Orthorhombic CrCo2BSi from first principles

The starting structure is that of Cr3GeC (Cmcm), with the Cr on one of its sites replaced by Co, C replaced by B, and Ge replaced by Si.

VASP relaxed the atoms and the lattice in PBE, with PBE PAW potentials (B, Si, Cr_pv, Co), a 520 eV cutoff, Gaussian smearing of 0.1 eV and 5×5×3 k-points along the computed cell's own vectors. The spins are collinear and spin–orbit coupling is left out, so no moment has an orbital part. An atom's moment is the part within a sphere round it, so the atoms' moments needn't add up to the cell's. In a test, such moments on V to Ni lay typically 0.2 to 0.4 μB from measured ordered moments. In a test, a search of spin orders like the one below ended with antiparallel spins for three in four known antiferromagnets, and with parallel ones for seven in eight ferromagnets.

Computing times, on virtual CPUs of a shared server
Method | k-points | Work | Runs | Total CPU time
PBE (VASP) | 5×5×3 | 1 cell of 20 atoms, relaxed | 11 | 5.4 h
A total includes any relaxation, mostly from another method's geometry, and further runs for band edges, spin states, other properties or references, whose cells and meshes can differ.

A machine-learned potential finds that the relaxed structure, once disturbed, distorts and gains about 112 meV per atom or more. The PBE formation energy is against the pure elements, each relaxed by the same method, and has no fitted corrections. In a test on known compounds, such values lay typically 0.05 eV per atom from measured enthalpies, and over 0.18 in one case of ten. It doesn't show whether the crystal is stable against other compounds.

The crystal is orthorhombic (Cmcm). Its 20-atom cell in POSCAR format:
CrCo2BSi
1.0
-5.1752 0 0
-1.2938 5.0351 0
0 0 -7.9363
B Si Cr Co
4 4 4 8
Direct
0.75 0 0
0.75 0 0.5
0.25 0 0
0.25 0 0.5
0.6248 0.5007 0.25
0.8752 0.4993 0.75
0.1248 0.5007 0.25
0.3752 0.4993 0.75
0.765 0.9402 0.25
0.735 0.0598 0.75
0.265 0.9402 0.25
0.235 0.0598 0.75
0.9289 0.2845 0.0361
0.5711 0.7155 0.9639
0.9289 0.2845 0.4639
0.5711 0.7155 0.5361
0.4289 0.2845 0.0361
0.0711 0.7155 0.9639
0.4289 0.2845 0.4639
0.0711 0.7155 0.5361

Spin moments in μB, in the same order of atoms:
PBE: 0.00 0.00 0.00 0.00 0.00 0.00 0.00 0.00 1.17 −1.17 −1.17 1.17 −0.07 0.07 −0.07 0.07 0.07 −0.07 0.07 −0.07

Net spin moment of the 20-atom cell: PBE gives 0.00 μB
Formation energy: PBE gives −0.152 eV/atom
Volume: PBE gives 10.34 Å³ per atom

In PBE the state given has antiparallel spins that cancel, and no gap or one of under 0.1 eV. Its spins started with sizes of 3 μB on Cr and 2.5 μB on Co. The cell was doubled to hold this order. The crystal was first relaxed from a start with parallel spins, and two other patterns of signs were then tried at that geometry. The lower lay 3 meV per atom of Co or Cr below the first state, so it was relaxed in its turn and is the one given. The first had no atom with a moment of 0.1 μB or more, with a net moment of 0.02 μB for this cell. So small a difference leaves the true order open. The relaxation kept the symmetry of the atoms and their starting spins. Any distortions of under 0.02 Å were then averaged out.